Relaxed structures: CaGa2Sn

In CaGa2Sn, a fraction x of the Sn atoms was replaced by Ge. Every composition used one cell of 16 atoms with 4 of these sites, and the atoms and the lattice relaxed.

CaGa2Sn (P4/mmm), relaxed in r2SCAN (VASP):
{"group": "P4/mmm", "cell": {"a": 4.504, "c": 4.381}, "sites": [["Ca", "1a", 0, 0, 0], ["Ga", "2e", 0, 0.5, 0.5], ["Sn", "1c", 0.5, 0.5, 0]]}

CaGa2Sn (P4/mmm), relaxed in PBEsol (GPAW):
{"group": "P4/mmm", "cell": {"a": 4.452, "c": 4.349}, "sites": [["Ca", "1a", 0, 0, 0], ["Ga", "2e", 0, 0.5, 0.5], ["Sn", "1c", 0.5, 0.5, 0]]}

Ca4Ga8Sn3Ge (I4/mmm), relaxed in PBEsol (GPAW):
{"group": "I4/mmm", "cell": {"a": 8.776, "c": 8.756}, "sites": [["Ca", "8h", 0.2454, 0.2454, 0.5], ["Ga", "16n", 0, 0.2387, 0.2512], ["Ge", "2b", 0, 0, 0.5], ["Sn", "2a", 0, 0, 0], ["Sn", "4c", 0, 0.5, 0]]}

Ca2Ga4SnGe (Cmmm), relaxed in r2SCAN (VASP):
{"group": "Cmmm", "cell": {"a": 8.698, "b": 8.962, "c": 4.348}, "sites": [["Ca", "4g", 0.2381, 0.5, 0], ["Ga", "4f", 0.25, 0.25, 0.5], ["Ga", "4i", 0, 0.2483, 0], ["Ge", "2c", 0, 0.5, 0.5], ["Sn", "2d", 0, 0, 0.5]]}

Ca2Ga4SnGe (Cmmm), relaxed in PBEsol (GPAW):
{"group": "Cmmm", "cell": {"a": 8.616, "b": 8.88, "c": 4.304}, "sites": [["Ca", "4g", 0.2391, 0.5, 0], ["Ga", "4f", 0.25, 0.25, 0.5], ["Ga", "4i", 0, 0.2497, 0], ["Ge", "2c", 0, 0.5, 0.5], ["Sn", "2d", 0, 0, 0.5]]}

Ca4Ga8SnGe3 (I4/mmm), unstable to distortion according to a learned potential, relaxed in PBEsol (GPAW):
{"group": "I4/mmm", "cell": {"a": 8.547, "c": 8.771}, "sites": [["Ca", "8h", 0.2445, 0.2445, 0.5], ["Ga", "16n", 0, 0.2597, 0.2492], ["Ge", "2b", 0, 0, 0.5], ["Ge", "4c", 0, 0.5, 0], ["Sn", "2a", 0, 0, 0]]}

CaGa2Ge (P4/mmm), relaxed in r2SCAN (VASP):
{"group": "P4/mmm", "cell": {"a": 4.242, "c": 4.456}, "sites": [["Ca", "1a", 0, 0, 0], ["Ga", "2e", 0, 0.5, 0.5], ["Ge", "1c", 0.5, 0.5, 0]]}

CaGa2Ge (P4/mmm), relaxed in PBEsol (GPAW):
{"group": "P4/mmm", "cell": {"a": 4.208, "c": 4.403}, "sites": [["Ca", "1a", 0, 0, 0], ["Ga", "2e", 0, 0.5, 0.5], ["Ge", "1c", 0.5, 0.5, 0]]}
